Relaxed structures: Rb2LiCdF6

In Rb2LiCdF6, a fraction x of the Rb atoms was replaced by Cs. Every composition used one cell of 10 atoms with 2 of these sites, and the atoms and the lattice relaxed.

Rb2LiCdF6 (Fm-3m), relaxed in PBEsol (Quantum ESPRESSO):
{"group": "Fm-3m", "cell": {"a": 8.399}, "sites": [["Cd", "4b", 0, 0, 0.5], ["F", "24e", 0, 0, 0.245], ["Li", "4a", 0, 0, 0], ["Rb", "8c", 0.25, 0.25, 0.25]]}

Rb2LiCdF6 (Fm-3m), relaxed in MS0 (VASP):
{"group": "Fm-3m", "cell": {"a": 8.443}, "sites": [["Cd", "4b", 0, 0, 0.5], ["F", "24e", 0, 0, 0.2442], ["Li", "4a", 0, 0, 0], ["Rb", "8c", 0.25, 0.25, 0.25]]}

CsRbLiCdF6 (F-43m), relaxed in LDA (VASP):
{"group": "F-43m", "cell": {"a": 8.318}, "sites": [["Cd", "4b", 0, 0, 0.5], ["Cs", "4d", 0.25, 0.25, 0.75], ["F", "24f", 0, 0, 0.243], ["Li", "4a", 0, 0, 0], ["Rb", "4c", 0.25, 0.25, 0.25]]}

CsRbLiCdF6 (F-43m), relaxed in r2SCAN (VASP):
{"group": "F-43m", "cell": {"a": 8.541}, "sites": [["Cd", "4b", 0, 0, 0.5], ["Cs", "4d", 0.25, 0.25, 0.75], ["F", "24f", 0, 0, 0.2455], ["Li", "4a", 0, 0, 0], ["Rb", "4c", 0.25, 0.25, 0.25]]}

CsRbLiCdF6 (F-43m), relaxed in MS0 (VASP):
{"group": "F-43m", "cell": {"a": 8.593}, "sites": [["Cd", "4b", 0, 0, 0.5], ["Cs", "4c", 0.25, 0.25, 0.25], ["F", "24f", 0, 0, 0.2465], ["Li", "4a", 0, 0, 0], ["Rb", "4d", 0.25, 0.25, 0.75]]}

Cs2LiCdF6 (Fm-3m), unstable to distortion according to a learned potential, relaxed in r2SCAN (VASP):
{"group": "Fm-3m", "cell": {"a": 8.673}, "sites": [["Cd", "4b", 0, 0, 0.5], ["Cs", "8c", 0.25, 0.25, 0.25], ["F", "24e", 0, 0, 0.2476], ["Li", "4a", 0, 0, 0]]}

Cs2LiCdF6 (Fm-3m), unstable to distortion according to a learned potential, relaxed in MS0 (VASP):
{"group": "Fm-3m", "cell": {"a": 8.729}, "sites": [["Cd", "4b", 0, 0, 0.5], ["Cs", "8c", 0.25, 0.25, 0.25], ["F", "24e", 0, 0, 0.2489], ["Li", "4a", 0, 0, 0]]}
